Relaxed structures: CaMgGe

Films of CaMgGe with (001) faces were cut to different thicknesses. Each has the bulk's composition, and bare surfaces. The in-plane lattice was held at the bulk's, and all atoms relaxed.

CaMgGe (Pnma), relaxed in HSE06:
{"group": "Pnma", "cell": {"a": 7.515, "b": 4.452, "c": 8.36}, "sites": [["Ca", "4c", 0.0201, 0.25, 0.8196], ["Ge", "4c", 0.2306, 0.75, 0.6155], ["Mg", "4c", 0.1431, 0.25, 0.437]]}

CaMgGe (Pnma), relaxed in PBEsol:
{"group": "Pnma", "cell": {"a": 7.422, "b": 4.423, "c": 8.299}, "sites": [["Ca", "4c", 0.0199, 0.25, 0.8195], ["Ge", "4c", 0.2327, 0.75, 0.6163], ["Mg", "4c", 0.144, 0.25, 0.4373]]}

CaMgGe (Pnma), relaxed in r2SCAN+rVV10:
{"group": "Pnma", "cell": {"a": 7.474, "b": 4.431, "c": 8.296}, "sites": [["Ca", "4c", 0.0195, 0.25, 0.8191], ["Ge", "4c", 0.2309, 0.75, 0.6144], ["Mg", "4c", 0.1431, 0.25, 0.4364]]}

The (001) surface of CaMgGe (Pnma), 4.1 Å film, relaxed in HSE06:
6
Lattice="7.5156 0 0 0 4.452 0 0 0 15.9964" pbc="T T F"
Ca 7.243 1.113 6.594
Mg 2.919 3.339 7.482
Ge 5.592 3.339 7.469
Ge 1.924 1.113 8.527
Mg 4.596 1.113 8.515
Ca 0.273 3.339 9.402

The (001) surface of CaMgGe (Pnma), 4.1 Å film, relaxed in PBEsol:
6
Lattice="7.4222 0 0 0 4.4227 0 0 0 15.9964" pbc="T T F"
Ca 7.17 1.106 6.6
Mg 2.867 3.317 7.46
Ge 5.537 3.317 7.452
Ge 1.885 1.106 8.544
Mg 4.555 1.106 8.537
Ca 0.252 3.317 9.397

The (001) surface of CaMgGe (Pnma), 4.1 Å film, relaxed in r2SCAN:
6
Lattice="7.4984 0 0 0 4.4414 0 0 0 15.9964" pbc="T T F"
Ca 7.202 1.11 6.599
Mg 2.924 3.331 7.46
Ge 5.586 3.331 7.512
Ge 1.913 1.11 8.485
Mg 4.575 1.11 8.536
Ca 0.297 3.331 9.398

The (001) surface of CaMgGe (Pnma), 4.1 Å film, relaxed in r2SCAN+rVV10:
6
Lattice="7.4732 0 0 0 4.4308 0 0 0 15.9964" pbc="T T F"
Ca 7.181 1.108 6.594
Mg 2.911 3.323 7.453
Ge 5.568 3.323 7.51
Ge 1.905 1.108 8.486
Mg 4.562 1.108 8.544
Ca 0.292 3.323 9.402

The (001) surface of CaMgGe (Pnma), 8.3 Å film, relaxed in HSE06:
12
Lattice="7.5156 0 0 0 4.452 0 0 0 20.1444" pbc="T T F"
Ca 7.355 1.113 6.54
Ge 5.552 3.339 7.188
Mg 2.898 3.339 7.459
Mg 4.803 1.113 8.496
Ge 1.999 1.113 8.757
Ca 7.455 3.339 9.49
Ca 3.697 3.339 10.655
Ge 5.757 1.113 11.387
Mg 1.045 1.113 11.648
Mg 6.656 3.339 12.685
Ge 1.794 3.339 12.957
Ca 3.597 1.113 13.604

The (001) surface of CaMgGe (Pnma), 8.3 Å film, relaxed in PBEsol:
12
Lattice="7.4222 0 0 0 4.4227 0 0 0 20.1444" pbc="T T F"
Ca 7.291 1.106 6.57
Ge 5.497 3.317 7.199
Mg 2.838 3.317 7.469
Mg 4.751 1.106 8.523
Ge 1.962 1.106 8.802
Ca 7.35 3.317 9.498
Ca 3.639 3.317 10.647
Ge 5.673 1.106 11.343
Mg 1.04 1.106 11.621
Mg 6.549 3.317 12.676
Ge 1.786 3.317 12.946
Ca 3.58 1.106 13.574

The (001) surface of CaMgGe (Pnma), 8.3 Å film, relaxed in r2SCAN:
12
Lattice="7.4984 0 0 0 4.4414 0 0 0 20.1444" pbc="T T F"
Ca 7.336 1.11 6.551
Ge 5.546 3.331 7.216
Mg 2.89 3.331 7.467
Mg 4.783 1.11 8.502
Ge 1.993 1.11 8.764
Ca 7.446 3.331 9.492
Ca 3.696 3.331 10.652
Ge 5.742 1.11 11.381
Mg 1.034 1.11 11.642
Mg 6.639 3.331 12.677
Ge 1.797 3.331 12.928
Ca 3.587 1.11 13.594

The (001) surface of CaMgGe (Pnma), 8.3 Å film, relaxed in r2SCAN+rVV10:
12
Lattice="7.4732 0 0 0 4.4308 0 0 0 20.1444" pbc="T T F"
Ca 7.317 1.108 6.553
Ge 5.528 3.323 7.225
Mg 2.875 3.323 7.467
Mg 4.77 1.108 8.511
Ge 1.985 1.108 8.775
Ca 7.417 3.323 9.499
Ca 3.681 3.323 10.646
Ge 5.722 1.108 11.369
Mg 1.033 1.108 11.634
Mg 6.612 3.323 12.677
Ge 1.792 3.323 12.92
Ca 3.58 1.108 13.592

The (001) surface of CaMgGe (Pnma), 12.4 Å film, relaxed in HSE06:
18
Lattice="7.5156 0 0 0 4.452 0 0 0 24.2924" pbc="T T F"
Ca 7.35 1.113 6.511
Ge 5.542 3.339 7.131
Mg 2.899 3.339 7.464
Mg 4.813 1.113 8.474
Ge 1.999 1.113 8.779
Ca 7.391 3.339 9.483
Ca 3.667 3.339 10.637
Ge 5.775 1.113 11.266
Mg 1.066 1.113 11.586
Mg 6.449 3.339 12.706
Ge 1.74 3.339 13.027
Ca 3.848 1.113 13.655
Ca 0.124 1.113 14.809
Ge 5.516 3.339 15.514
Mg 2.703 3.339 15.819
Mg 4.617 1.113 16.829
Ge 1.974 1.113 17.161
Ca 0.166 3.339 17.782

The (001) surface of CaMgGe (Pnma), 12.4 Å film, relaxed in PBEsol:
18
Lattice="7.4222 0 0 0 4.4227 0 0 0 24.2924" pbc="T T F"
Ca 7.292 1.106 6.556
Ge 5.493 3.317 7.163
Mg 2.843 3.317 7.482
Mg 4.76 1.106 8.508
Ge 1.963 1.106 8.829
Ca 7.3 3.317 9.504
Ca 3.615 3.317 10.646
Ge 5.69 1.106 11.257
Mg 1.063 1.106 11.591
Mg 6.359 3.317 12.702
Ge 1.732 3.317 13.036
Ca 3.808 1.106 13.647
Ca 0.122 1.106 14.789
Ge 5.459 3.317 15.464
Mg 2.662 3.317 15.784
Mg 4.58 1.106 16.81
Ge 1.929 1.106 17.13
Ca 0.13 3.317 17.736

The (001) surface of CaMgGe (Pnma), 12.4 Å film, relaxed in r2SCAN:
18
Lattice="7.4984 0 0 0 4.4414 0 0 0 24.2924" pbc="T T F"
Ca 7.332 1.11 6.527
Ge 5.536 3.331 7.169
Mg 2.889 3.331 7.477
Mg 4.793 1.11 8.489
Ge 1.993 1.11 8.793
Ca 7.381 3.331 9.493
Ca 3.66 3.331 10.642
Ge 5.761 1.11 11.272
Mg 1.06 1.11 11.59
Mg 6.439 3.331 12.702
Ge 1.738 3.331 13.021
Ca 3.839 1.11 13.651
Ca 0.117 1.11 14.8
Ge 5.506 3.331 15.499
Mg 2.706 3.331 15.803
Mg 4.609 1.11 16.816
Ge 1.962 1.11 17.124
Ca 0.166 3.331 17.765

The (001) surface of CaMgGe (Pnma), 12.4 Å film, relaxed in r2SCAN+rVV10:
18
Lattice="7.4732 0 0 0 4.4308 0 0 0 24.2924" pbc="T T F"
Ca 7.315 1.108 6.537
Ge 5.521 3.323 7.185
Mg 2.877 3.323 7.484
Mg 4.781 1.108 8.504
Ge 1.987 1.108 8.81
Ca 7.359 3.323 9.504
Ca 3.647 3.323 10.644
Ge 5.741 1.108 11.273
Mg 1.06 1.108 11.59
Mg 6.414 3.323 12.703
Ge 1.733 3.323 13.019
Ca 3.826 1.108 13.648
Ca 0.115 1.108 14.788
Ge 5.486 3.323 15.483
Mg 2.692 3.323 15.789
Mg 4.597 1.108 16.809
Ge 1.953 1.108 17.108
Ca 0.158 3.323 17.755

The (001) surface of CaMgGe (Pnma), 16.6 Å film, relaxed in HSE06:
24
Lattice="7.5156 0 0 0 4.452 0 0 0 28.4405" pbc="T T F"
Ca 7.352 1.113 6.488
Ge 5.541 3.339 7.102
Mg 2.902 3.339 7.456
Mg 4.82 1.113 8.457
Ge 2.004 1.113 8.779
Ca 7.383 3.339 9.461
Ca 3.672 3.339 10.625
Ge 5.784 1.113 11.226
Mg 1.067 1.113 11.581
Mg 6.442 3.339 12.681
Ge 1.743 3.339 13.038
Ca 3.899 1.113 13.654
Ca 0.141 1.113 14.787
Ge 5.501 3.339 15.402
Mg 2.684 3.339 15.76
Mg 4.825 1.113 16.859
Ge 2.026 1.113 17.214
Ca 7.43 3.339 17.815
Ca 3.625 3.339 18.979
Ge 5.762 1.113 19.661
Mg 1.062 1.113 19.983
Mg 6.66 3.339 20.985
Ge 1.783 3.339 21.338
Ca 3.595 1.113 21.952

The (001) surface of CaMgGe (Pnma), 16.6 Å film, relaxed in PBEsol:
24
Lattice="7.4222 0 0 0 4.4227 0 0 0 28.4405" pbc="T T F"
Ca 7.294 1.106 6.553
Ge 5.49 3.317 7.15
Mg 2.842 3.317 7.49
Mg 4.763 1.106 8.504
Ge 1.964 1.106 8.843
Ca 7.291 3.317 9.497
Ca 3.618 3.317 10.648
Ge 5.696 1.106 11.235
Mg 1.061 1.106 11.6
Mg 6.354 3.317 12.689
Ge 1.734 3.317 13.058
Ca 3.849 1.106 13.656
Ca 0.138 1.106 14.785
Ge 5.445 3.317 15.382
Mg 2.643 3.317 15.751
Mg 4.773 1.106 16.84
Ge 1.985 1.106 17.205
Ca 7.329 3.317 17.793
Ca 3.58 3.317 18.944
Ge 5.676 1.106 19.598
Mg 1.052 1.106 19.936
Mg 6.553 3.317 20.951
Ge 1.778 3.317 21.291
Ca 3.582 1.106 21.888

The (001) surface of CaMgGe (Pnma), 16.6 Å film, relaxed in r2SCAN:
24
Lattice="7.4984 0 0 0 4.4414 0 0 0 28.4405" pbc="T T F"
Ca 7.335 1.11 6.517
Ge 5.534 3.331 7.145
Mg 2.892 3.331 7.476
Mg 4.799 1.11 8.479
Ge 1.999 1.11 8.801
Ca 7.374 3.331 9.479
Ca 3.664 3.331 10.637
Ge 5.77 1.11 11.242
Mg 1.062 1.11 11.592
Mg 6.432 3.331 12.686
Ge 1.74 3.331 13.04
Ca 3.889 1.11 13.656
Ca 0.139 1.11 14.785
Ge 5.49 3.331 15.401
Mg 2.683 3.331 15.754
Mg 4.811 1.11 16.849
Ge 2.02 1.11 17.199
Ca 7.414 3.331 17.803
Ca 3.624 3.331 18.961
Ge 5.748 1.11 19.64
Mg 1.05 1.11 19.962
Mg 6.641 3.331 20.964
Ge 1.785 3.331 21.296
Ca 3.586 1.11 21.924

The (001) surface of CaMgGe (Pnma), 16.6 Å film, relaxed in r2SCAN+rVV10:
24
Lattice="7.4732 0 0 0 4.4308 0 0 0 28.4405" pbc="T T F"
Ca 7.318 1.108 6.532
Ge 5.518 3.323 7.172
Mg 2.877 3.323 7.491
Mg 4.786 1.108 8.502
Ge 1.991 1.108 8.825
Ca 7.35 3.323 9.499
Ca 3.65 3.323 10.647
Ge 5.748 1.108 11.252
Mg 1.06 1.108 11.599
Mg 6.406 3.323 12.694
Ge 1.734 3.323 13.045
Ca 3.873 1.108 13.659
Ca 0.136 1.108 14.781
Ge 5.471 3.323 15.396
Mg 2.669 3.323 15.746
Mg 4.797 1.108 16.842
Ge 2.011 1.108 17.189
Ca 7.387 3.323 17.794
Ca 3.614 3.323 18.941
Ge 5.728 1.108 19.616
Mg 1.05 1.108 19.939
Mg 6.614 3.323 20.95
Ge 1.782 3.323 21.268
Ca 3.581 1.108 21.908
